Relaxed structures from a DFT study of Zr on As's site in As2Te3 (C2/m)

They can include metastable forms and reference structures, such as a clean host or a free molecule. Learned potentials proposed many of the starting structures, and made any amorphous part.

A periodic cell (19 As, 30 Te and 1 Zr atoms, charge -1), relaxed in HSE06:
50
Lattice="-0.8559 0 9.9521 7.3066 -10.0542 0.0239 7.3066 10.0542 0.0239" pbc="T T T"
Te 5.486 1.921 0.204
Te 5.304 6.068 0.348
Te 5.487 -2.147 0.362
Te 5.302 -6.139 0.451
Te 12.606 -0.03 0.48
As 2.963 -2.078 1.336
As 10.077 -4.012 1.378
As 3.086 1.858 1.411
As 10.095 0.012 1.469
As 10.109 4.026 1.498
Te 7.346 -0.021 2.609
Te 7.354 4.071 2.599
Te 7.411 -4.121 2.742
Te 7.623 -8.074 2.802
Te 7.554 8.052 2.801
Te 3.63 -4.114 3.346
Te 3.792 -0.073 3.348
Te 3.742 4.093 3.322
Te 10.776 -1.995 3.423
Te 10.758 2.007 3.451
As 8.245 2.03 4.079
As 8.297 -2.028 4.156
As 8.468 6.023 4.221
As 8.606 -6.088 4.266
As 1.351 -0.033 4.252
As 5.173 2.414 5.5
As 5.196 6.236 5.743
As 5.458 -6.129 5.91
As 12.698 -0.001 5.879
As 5.224 -1.982 6.314
Te 2.607 -2.124 6.485
Te 10.201 0.015 6.582
Te 2.796 1.988 6.551
Te 10.244 3.93 6.627
Te 10.052 -3.972 6.667
Te 6.408 0.57 6.928
Te 6.251 4.212 7.07
Te 6.369 -8.143 7.389
Te 6.267 8.055 7.356
Te 6.308 -4.238 7.508
Zr 3.946 -0.261 8.191
As 3.631 -4.298 8.65
As 10.831 -1.95 8.617
As 10.816 1.901 8.622
As 3.555 4.131 8.567
Te 8.341 -1.989 9.625
Te 1.361 -0.045 9.575
Te 8.339 1.958 9.59
Te 8.377 5.962 9.642
Te 8.415 -6.102 9.665

A periodic cell (19 As, 30 Te and 1 Zr atoms, charge -3), relaxed in HSE06:
50
Lattice="-0.8559 0 9.9521 7.3066 -10.0542 0.0239 7.3066 10.0542 0.0239" pbc="T T T"
Te 5.369 1.961 0.226
Te 5.436 -1.97 0.299
Te 5.346 6.011 0.315
Te 5.419 -5.995 0.445
Te 12.654 -0.052 0.499
As 2.863 -2.073 1.184
As 2.86 2.021 1.218
As 10.156 -4.191 1.379
As 10.151 -0.071 1.48
As 10.268 4.103 1.592
Te 7.453 4.059 2.638
Te 7.444 -8.006 2.727
Te 7.4 -4.034 2.734
Te 7.405 -0.001 2.674
Te 7.469 7.997 2.728
Te 3.572 -0.017 3.125
Te 3.65 4.028 3.278
Te 3.683 -3.961 3.407
Te 10.869 -2.002 3.496
Te 10.841 2.068 3.535
As 1.223 -0.034 4.143
As 8.334 2.047 4.147
As 8.483 -6.072 4.187
As 8.387 -2.012 4.193
As 8.502 6.072 4.222
As 4.995 0.937 5.531
As 5.346 6.228 5.802
As 5.419 -6.097 5.882
As 12.685 0.015 5.92
As 5.018 -1.521 6.129
Te 2.474 -2.053 6.404
Te 2.719 1.984 6.458
Te 10.154 -3.951 6.624
Te 10.194 0.073 6.677
Te 10.231 3.989 6.712
Te 6.212 4.09 7.06
Te 6.295 -4.132 7.317
Te 6.362 -8.082 7.378
Te 6.263 8.107 7.414
Te 6.648 0.751 7.54
Zr 3.869 -0.088 8.072
As 3.816 4.074 8.433
As 3.728 -4.214 8.575
As 10.79 -1.998 8.595
As 10.895 1.949 8.733
Te 1.248 -0.023 9.472
Te 8.336 -5.996 9.557
Te 8.317 -1.937 9.649
Te 8.383 5.931 9.572
Te 8.464 2.073 9.822

A periodic cell (19 As, 30 Te and 1 Zr atoms, charge -2, net moment 1 μB), relaxed in HSE06:
50
Lattice="-0.8559 0 9.9521 7.3066 -10.0542 0.0239 7.3066 10.0542 0.0239" pbc="T T T"
Te 5.429 -2.013 0.324
Te 5.415 1.967 0.262
Te 5.367 -6.021 0.374
Te 5.372 6.062 0.36
Te 12.624 0 0.459
As 2.882 -2.068 1.254
As 2.903 2.053 1.259
As 10.196 -4.112 1.434
As 10.11 -0.023 1.389
As 10.221 4.108 1.532
Te 7.338 0.008 2.604
Te 7.405 4.058 2.639
Te 7.467 -7.991 2.694
Te 7.391 -4.058 2.664
Te 7.474 8.039 2.727
Te 3.612 0.028 3.232
Te 3.649 4.051 3.319
Te 3.638 -4.013 3.399
Te 10.781 -2.002 3.441
Te 10.801 2.031 3.453
As 8.296 -2.001 4.123
As 1.198 0.015 4.115
As 8.307 2.023 4.112
As 8.475 -6.047 4.179
As 8.46 6.062 4.208
As 5.008 1.029 5.679
As 5.392 -6.076 5.843
As 5.456 6.128 5.839
As 12.755 0.024 5.895
As 5.036 -1.473 6.081
Te 2.462 -2.054 6.498
Te 10.252 -3.983 6.62
Te 10.257 0.024 6.591
Te 2.733 2.017 6.575
Te 10.202 3.997 6.666
Te 6.329 4.125 7.206
Te 6.277 -4.11 7.279
Te 6.337 -8.045 7.381
Te 6.312 8.107 7.418
Te 6.669 0.211 7.659
Zr 3.823 -0.107 8.148
As 3.692 -4.161 8.547
As 3.802 4.118 8.502
As 10.855 -1.987 8.582
As 10.856 1.98 8.622
Te 8.427 -6.003 9.545
Te 8.352 -2.008 9.613
Te 1.228 -0.011 9.571
Te 8.387 6.006 9.604
Te 8.389 2.084 9.678

A periodic cell (19 As, 30 Te and 1 Zr atoms, charge +1), relaxed in DD-RSH-CAM:
50
Lattice="-0.8559 0 9.9521 7.3066 -10.0542 0.0239 7.3066 10.0542 0.0239" pbc="T T T"
Te 5.353 -6.1 0.333
Te 5.494 -1.986 0.258
Te 5.496 2.1 0.335
Te 5.329 6.112 0.394
Te 12.647 -0.04 0.466
As 10.08 3.849 1.288
As 10.096 -3.987 1.433
As 3.032 -1.958 1.443
As 2.944 2.09 1.385
As 10.119 -0.067 1.452
Te 7.339 0.019 2.549
Te 7.344 -4.064 2.616
Te 7.459 4.112 2.716
Te 7.552 -8.058 2.792
Te 7.655 8.018 2.868
Te 3.611 4.088 3.329
Te 3.775 0.051 3.37
Te 10.82 1.981 3.42
Te 3.832 -4.072 3.494
Te 10.737 -2.019 3.455
As 8.209 -2.003 4.096
As 8.313 2.001 4.116
As 8.449 -6.033 4.254
As 1.319 0.019 4.286
As 8.603 6.056 4.391
As 4.904 -2.366 5.32
As 5.233 -6.184 5.726
As 12.74 -0.031 5.834
As 5.178 2.078 5.85
As 5.38 6.069 5.809
Te 10.186 -3.961 6.609
Te 2.607 -2.026 6.573
Te 10.236 -0.008 6.565
Te 2.616 2.092 6.592
Te 10.077 3.93 6.669
Te 6.18 -4.071 6.985
Te 6.221 -0.019 7.042
Te 6.303 -8.075 7.343
Te 6.282 4.059 7.316
Te 6.332 8.039 7.367
Zr 3.714 0.096 8.359
As 3.568 -4.212 8.543
As 10.873 -1.947 8.585
As 10.917 1.879 8.585
As 3.594 4.229 8.601
Te 8.374 -5.994 9.613
Te 8.339 -1.967 9.565
Te 8.353 1.938 9.582
Te 1.177 -0.06 9.697
Te 8.405 6.021 9.671

A periodic cell (19 As, 30 Te and 1 Zr atoms, net moment 1 μB), relaxed in DD-RSH-CAM:
50
Lattice="-0.8559 0 9.9521 7.3066 -10.0542 0.0239 7.3066 10.0542 0.0239" pbc="T T T"
Te 5.479 1.936 0.243
Te 5.524 -2.134 0.348
Te 5.337 6.06 0.345
Te 5.348 -6.131 0.424
Te 12.656 0 0.49
As 10.045 -3.903 1.301
As 2.944 -2.104 1.329
As 10.123 0.036 1.485
As 3.059 1.914 1.485
As 10.109 3.994 1.463
Te 7.358 -0.031 2.587
Te 7.347 4.042 2.598
Te 7.446 -4.131 2.757
Te 7.558 8.051 2.785
Te 7.648 -8.046 2.865
Te 3.61 -4.111 3.328
Te 10.819 -2 3.429
Te 3.801 -0.08 3.362
Te 3.828 4.061 3.444
Te 10.751 2.006 3.467
As 8.223 2.008 4.101
As 8.326 -2.021 4.155
As 8.445 6.024 4.229
As 1.344 -0.045 4.286
As 8.623 -6.082 4.366
As 4.98 2.345 5.334
As 5.257 6.161 5.762
As 5.48 -6.085 5.874
As 12.777 -0.013 5.879
As 5.189 -1.962 6.104
Te 2.662 1.985 6.549
Te 2.564 -2.115 6.551
Te 10.264 -0.003 6.571
Te 10.267 3.938 6.605
Te 10.092 -3.959 6.662
Te 6.299 0.317 7.038
Te 6.216 4.018 7.008
Te 6.388 -8.092 7.397
Te 6.321 -4.103 7.428
Te 6.314 8.022 7.387
Zr 3.799 -0.195 8.282
As 3.648 -4.27 8.624
As 10.914 -1.919 8.614
As 10.872 1.916 8.601
As 3.563 4.151 8.563
Te 8.348 -1.959 9.603
Te 8.342 1.94 9.559
Te 8.377 5.948 9.609
Te 8.395 -6.059 9.676
Te 1.253 0.027 9.655

A periodic cell (19 As, 30 Te and 1 Zr atoms, charge -1), relaxed in DD-RSH-CAM:
50
Lattice="-0.8559 0 9.9521 7.3066 -10.0542 0.0239 7.3066 10.0542 0.0239" pbc="T T T"
Te 5.5 1.915 0.207
Te 5.317 6.068 0.348
Te 5.321 -6.136 0.444
Te 5.505 -2.143 0.381
Te 12.62 -0.031 0.483
As 2.952 -2.086 1.349
As 10.069 -3.998 1.365
As 3.076 1.878 1.429
As 10.093 0.01 1.475
As 10.101 4.02 1.486
Te 7.346 -0.026 2.616
Te 7.347 4.068 2.588
Te 7.414 -4.13 2.742
Te 7.631 -8.066 2.808
Te 7.554 8.049 2.797
Te 3.629 -4.116 3.344
Te 3.77 4.081 3.345
Te 10.779 -1.999 3.429
Te 3.799 -0.078 3.359
Te 10.757 2.01 3.46
As 8.228 2.035 4.094
As 8.293 -2.031 4.176
As 8.457 6.025 4.242
As 8.607 -6.093 4.299
As 1.345 -0.039 4.27
As 5.152 2.391 5.458
As 5.194 6.217 5.721
As 5.487 -6.107 5.892
As 12.712 -0.001 5.858
As 5.211 -1.95 6.318
Te 2.571 -2.116 6.477
Te 2.769 1.977 6.546
Te 10.205 0.017 6.567
Te 10.265 3.941 6.617
Te 10.04 -3.979 6.66
Te 6.412 0.572 6.948
Te 6.243 4.174 7.054
Te 6.374 -8.133 7.387
Te 6.263 8.041 7.354
Te 6.331 -4.211 7.511
Zr 3.937 -0.257 8.199
As 3.644 -4.274 8.644
As 10.844 -1.951 8.607
As 10.833 1.912 8.616
As 3.565 4.118 8.562
Te 8.329 -1.995 9.629
Te 1.353 -0.037 9.576
Te 8.325 1.959 9.584
Te 8.366 5.96 9.625
Te 8.397 -6.105 9.664

A periodic cell (19 As, 30 Te and 1 Zr atoms, charge -3), relaxed in DD-RSH-CAM:
50
Lattice="-0.8559 0 9.9521 7.3066 -10.0542 0.0239 7.3066 10.0542 0.0239" pbc="T T T"
Te 5.4 1.929 0.221
Te 5.443 -1.979 0.34
Te 5.367 6.056 0.345
Te 5.439 -5.993 0.405
Te 12.657 -0.025 0.462
As 2.86 -2.08 1.256
As 2.874 2.023 1.262
As 10.164 -4.102 1.42
As 10.129 -0.024 1.423
As 10.262 4.101 1.556
Te 7.438 4.044 2.609
Te 7.451 -7.988 2.693
Te 7.38 -4.035 2.705
Te 7.381 0.026 2.673
Te 7.474 8.014 2.743
Te 3.6 0.02 3.2
Te 3.667 4.036 3.303
Te 3.688 -3.971 3.432
Te 10.825 -1.998 3.473
Te 10.868 2.067 3.497
As 8.473 -6.063 4.184
As 8.335 -1.993 4.192
As 1.218 -0.041 4.188
As 8.356 2.059 4.151
As 8.489 6.051 4.232
As 5.007 0.975 5.636
As 5.407 -6.045 5.842
As 5.405 6.112 5.806
As 12.703 0.023 5.88
As 4.981 -1.555 6.117
Te 2.367 -2.045 6.346
Te 2.697 2.003 6.535
Te 10.189 -3.991 6.604
Te 10.198 0.061 6.606
Te 10.208 4.027 6.691
Te 6.28 4.055 7.13
Te 6.314 -4.085 7.298
Te 6.351 -8.048 7.357
Te 6.249 8.095 7.412
Te 6.696 0.404 7.59
Zr 3.821 -0.149 8.079
As 3.781 4.073 8.487
As 3.733 -4.162 8.586
As 10.835 -1.992 8.561
As 10.889 1.993 8.658
Te 8.387 -5.988 9.535
Te 1.227 -0.039 9.517
Te 8.31 -1.963 9.642
Te 8.393 5.973 9.575
Te 8.434 2.123 9.743

A periodic cell (19 As, 30 Te and 1 Zr atoms, charge -2, net moment 1 μB), relaxed in DD-RSH-CAM:
50
Lattice="-0.8559 0 9.9521 7.3066 -10.0542 0.0239 7.3066 10.0542 0.0239" pbc="T T T"
Te 5.436 -2.005 0.331
Te 5.434 1.958 0.266
Te 5.382 -6.018 0.368
Te 5.389 6.064 0.366
Te 12.635 -0.003 0.462
As 2.87 -2.075 1.271
As 2.899 2.058 1.269
As 10.191 -4.097 1.446
As 10.103 -0.019 1.398
As 10.218 4.103 1.531
Te 7.333 0.011 2.612
Te 7.396 4.063 2.634
Te 7.467 -7.996 2.69
Te 7.369 -4.059 2.66
Te 7.475 8.037 2.724
Te 3.613 0.028 3.244
Te 3.654 4.044 3.329
Te 3.642 -4.009 3.405
Te 10.784 -2.003 3.458
Te 10.809 2.026 3.462
As 8.285 -2.002 4.138
As 1.185 0.01 4.141
As 8.304 2.03 4.125
As 8.46 -6.044 4.199
As 8.452 6.06 4.237
As 5.006 1.051 5.692
As 5.395 -6.056 5.827
As 5.467 6.102 5.826
As 12.766 0.023 5.877
As 5.046 -1.48 6.068
Te 2.443 -2.054 6.497
Te 10.246 -3.985 6.599
Te 10.258 0.024 6.571
Te 2.69 2.02 6.577
Te 10.192 4.001 6.654
Te 6.347 4.085 7.193
Te 6.288 -4.068 7.263
Te 6.342 -8.037 7.376
Te 6.323 8.098 7.414
Te 6.699 0.182 7.662
Zr 3.824 -0.101 8.144
As 3.694 -4.145 8.541
As 3.797 4.11 8.493
As 10.869 -1.993 8.571
As 10.867 1.989 8.61
Te 8.418 -5.992 9.538
Te 8.344 -2.017 9.613
Te 1.234 -0.014 9.562
Te 8.378 5.993 9.591
Te 8.379 2.091 9.672

A periodic cell (20 As and 30 Te atoms), relaxed in HSE06:
50
Lattice="-0.8559 0 9.9521 7.3066 -10.0542 0.0239 7.3066 10.0542 0.0239" pbc="T T T"
Te 5.396 -2.006 0.34
Te 5.401 2.016 0.325
Te 5.386 -6.031 0.396
Te 12.668 0 0.433
Te 5.381 6.032 0.364
As 10.201 -4.045 1.441
As 2.907 -2.041 1.386
As 10.155 -0.022 1.445
As 2.925 1.976 1.382
As 10.204 3.999 1.466
Te 7.505 -8.052 2.715
Te 7.464 -4.043 2.696
Te 7.442 -0.002 2.682
Te 7.463 4.045 2.699
Te 7.502 8.052 2.718
Te 3.633 -4.019 3.387
Te 10.892 -1.988 3.424
Te 3.667 0.006 3.369
Te 10.885 2.02 3.437
Te 3.642 4.05 3.371
As 8.476 -6.043 4.182
As 8.416 -2.026 4.169
As 1.206 0.001 4.169
As 8.402 2.015 4.173
As 8.468 6.043 4.191
As 5.296 -2.031 5.798
As 5.251 2.022 5.766
As 5.291 6.058 5.806
As 5.351 -6.058 5.858
As 12.672 0.007 5.891
Te 10.13 -3.986 6.632
Te 2.837 -2.019 6.598
Te 10.194 0.023 6.637
Te 2.795 2.03 6.592
Te 10.175 4.014 6.639
Te 6.28 0.009 7.229
Te 6.284 4.024 7.243
Te 6.308 -4.024 7.298
Te 6.319 8.032 7.326
Te 6.34 -8.048 7.361
As 3.596 -0.037 8.547
As 3.584 4.016 8.547
As 3.586 -4.082 8.568
As 10.879 -2.013 8.618
As 10.885 1.974 8.641
Te 8.4 -6.025 9.648
Te 8.384 -1.991 9.64
Te 1.112 -0.012 9.616
Te 8.386 2.015 9.644
Te 8.406 6.018 9.64

A periodic cell (19 As, 30 Te and 1 Zr atoms, charge -3), relaxed in HSE06:
50
Lattice="-0.8559 0 9.9521 7.3066 -10.0542 0.0239 7.3066 10.0542 0.0239" pbc="T T T"
Te 5.359 1.965 0.234
Te 5.432 -1.971 0.298
Te 5.346 6 0.31
Te 5.414 -5.989 0.45
Te 12.662 -0.057 0.503
As 2.858 -2.067 1.179
As 2.853 2.019 1.221
As 10.158 -4.198 1.376
As 10.16 -0.079 1.49
As 10.265 4.109 1.593
Te 7.445 4.056 2.646
Te 7.432 -8.011 2.733
Te 7.399 -4.032 2.736
Te 7.409 -0.004 2.683
Te 7.458 7.992 2.725
Te 3.564 -0.027 3.124
Te 3.644 4.019 3.28
Te 3.679 -3.963 3.404
Te 10.875 -2.009 3.502
Te 10.847 2.066 3.539
As 1.213 -0.034 4.137
As 8.476 -6.074 4.187
As 8.391 -2.018 4.199
As 8.339 2.045 4.15
As 8.495 6.073 4.218
As 4.989 0.941 5.525
As 5.34 6.246 5.787
As 5.42 -6.094 5.886
As 12.695 0.021 5.923
As 5.044 -1.516 6.138
Te 2.506 -2.066 6.41
Te 2.708 1.979 6.449
Te 10.152 -3.95 6.622
Te 10.2 0.071 6.678
Te 10.23 3.985 6.713
Te 6.204 4.096 7.04
Te 6.292 -4.125 7.319
Te 6.369 -8.078 7.381
Te 6.274 8.104 7.402
Te 6.646 0.803 7.536
Zr 3.876 -0.079 8.075
As 3.818 4.076 8.422
As 3.72 -4.208 8.571
As 10.794 -1.997 8.594
As 10.898 1.946 8.739
Te 1.246 -0.024 9.463
Te 8.334 -5.998 9.559
Te 8.323 -1.937 9.646
Te 8.379 5.925 9.571
Te 8.468 2.057 9.83

A periodic cell (19 As, 30 Te and 1 Zr atoms, charge -3), relaxed in DD-RSH-CAM:
50
Lattice="-0.8559 0 9.9521 7.3066 -10.0542 0.0239 7.3066 10.0542 0.0239" pbc="T T T"
Te 5.374 1.955 0.231
Te 5.439 -1.971 0.309
Te 5.355 6.016 0.324
Te 5.426 -5.99 0.451
Te 12.67 -0.058 0.503
As 2.841 -2.077 1.201
As 2.85 2.029 1.24
As 10.143 -4.16 1.389
As 10.146 -0.062 1.491
As 10.258 4.112 1.597
Te 7.433 4.056 2.628
Te 7.431 -8.014 2.725
Te 7.386 -4.032 2.724
Te 7.403 -0.003 2.686
Te 7.459 7.994 2.721
Te 3.578 -0.028 3.128
Te 3.66 4.014 3.286
Te 3.694 -3.957 3.417
Te 10.876 -2.018 3.498
Te 10.85 2.064 3.543
As 8.476 -6.077 4.199
As 8.386 -2.02 4.215
As 1.218 -0.039 4.162
As 8.332 2.053 4.164
As 8.493 6.068 4.236
As 4.98 0.945 5.519
As 5.353 6.208 5.779
As 5.431 -6.073 5.872
As 12.698 0.019 5.903
As 5.051 -1.527 6.132
Te 2.482 -2.075 6.394
Te 2.674 1.986 6.463
Te 10.146 -3.962 6.61
Te 10.192 0.07 6.652
Te 10.228 3.993 6.703
Te 6.224 4.057 7.048
Te 6.31 -4.091 7.323
Te 6.371 -8.07 7.386
Te 6.276 8.097 7.405
Te 6.674 0.747 7.524
Zr 3.859 -0.088 8.077
As 3.807 4.083 8.43
As 3.726 -4.195 8.575
As 10.812 -1.992 8.588
As 10.911 1.959 8.728
Te 8.342 -5.986 9.539
Te 1.236 -0.03 9.461
Te 8.313 -1.946 9.639
Te 8.368 5.926 9.554
Te 8.46 2.076 9.822
